Relaxed structures: CdCl2

The crystal structure of CdCl2 was changed from Pnnm to P42/mnm or Pbcn. The composition was held, and the atoms and the lattice relaxed within each structure's symmetry.

CdCl2 (Pnnm), relaxed in PBEsol (GPAW):
{"group": "Pnnm", "cell": {"a": 5.95, "b": 6.3, "c": 3.865}, "sites": [["Cd", "2a", 0, 0, 0], ["Cl", "4g", 0.2371, 0.8429, 0.5]]}

CdCl2 (P42/mnm), relaxed in r2SCAN (VASP):
{"group": "P4_2/mnm", "cell": {"a": 6.229, "c": 3.938}, "sites": [["Cd", "2a", 0, 0, 0], ["Cl", "4f", 0.1966, 0.8034, 0.5]]}

CdCl2 (P42/mnm), relaxed in PBEsol (GPAW):
{"group": "P4_2/mnm", "cell": {"a": 6.172, "c": 3.892}, "sites": [["Cd", "2a", 0, 0, 0], ["Cl", "4f", 0.1958, 0.8042, 0.5]]}

CdCl2 (Pbcn), relaxed in r2SCAN (VASP):
{"group": "Pbcn", "cell": {"a": 6.008, "b": 7.452, "c": 6.611}, "sites": [["Cd", "4c", 0, 0.148, 0.75], ["Cl", "8d", 0.2431, 0.1113, 0.4232]]}

CdCl2 (Pbcn), relaxed in PBEsol (GPAW):
{"group": "Pbcn", "cell": {"a": 5.931, "b": 7.379, "c": 6.542}, "sites": [["Cd", "4c", 0, 0.148, 0.75], ["Cl", "8d", 0.244, 0.1103, 0.4239]]}
